AgAlPt3O8 (R3m)

AgAlPt3O8 was modelled from AgInPt3O8 (R3m; itself made from Ca2Pt3O8 by substitution) by replacing In by Al.

Quantum ESPRESSO relaxed the cell in PBEsol, with GBRV 1.5 ultrasoft PBEsol pseudopotentials, cutoffs of 50 Ry for the orbitals and 400 Ry for the density, and Gaussian smearing of 0.02 eV. That geometry also served for the hybrid PBE0@PBE (GPAW). A copy was also relaxed with the machine-learned potential MACE-MPA-0+D3(BJ).

Computing times, on virtual CPUs of a shared server
Method | k-points | One run
PBEsol (Quantum ESPRESSO) | 5×5×5 | 2.4 min on 4 CPUs
mBJ (VASP) | 5×5×5 | not given
PBE0@PBE (GPAW) | 3×3×3 | not given
MACE-MPA-0+D3(BJ) | n/a | under 1 s on 1 CPU
One run is the wall time to compute the 13-atom cell from scratch, at fixed geometry with those k-points, plus any analysis of its bands, orbitals and charges, which differs between methods.

The PBE0@PBE k-mesh misses a band edge, which was reached by a step of 0.15 eV along the PBEsol bands. Spin-orbit coupling is left out of the properties listed below, though the crystal holds Pt.

{"space_group": "R3m (No. 160, hexagonal axes)", "abc_angstrom": [6.104, 6.104, 14.157], "angles": [90, 90, 120], "sites": [["O", "3a", 0, 0, 0.4039], ["O", "3a", 0, 0, 0.6016], ["O", "9b", 0.3235, 0.1617, 0.075], ["O", "9b", 0.278, 0.139, 0.253], ["Ag", "3a", 0, 0, 0.8645], ["Al", "3a", 0, 0, 0.1407], ["Pt", "9b", 0.0044, 0.5022, 0.0018]]}

At 0 K, MACE-MPA-0+D3(BJ) finds no imaginary vibration at the zone centre.

Property | Method and value
Band gap (eV) | PBEsol gives 1.08, PBE0@PBE gives 3.46
Formation energy (eV/atom) | PBEsol gives −0.833, MACE-MPA-0+D3(BJ) gives −0.930
Volume per atom (Å³) | PBEsol gives 11.71, MACE-MPA-0+D3(BJ) gives 11.83
Bulk modulus (GPa) | MACE-MPA-0+D3(BJ) gives 150

In PBEsol the gap is nearly direct; the valence edge is mainly O p and Ag d; the conduction edge is mainly Pt d and O p.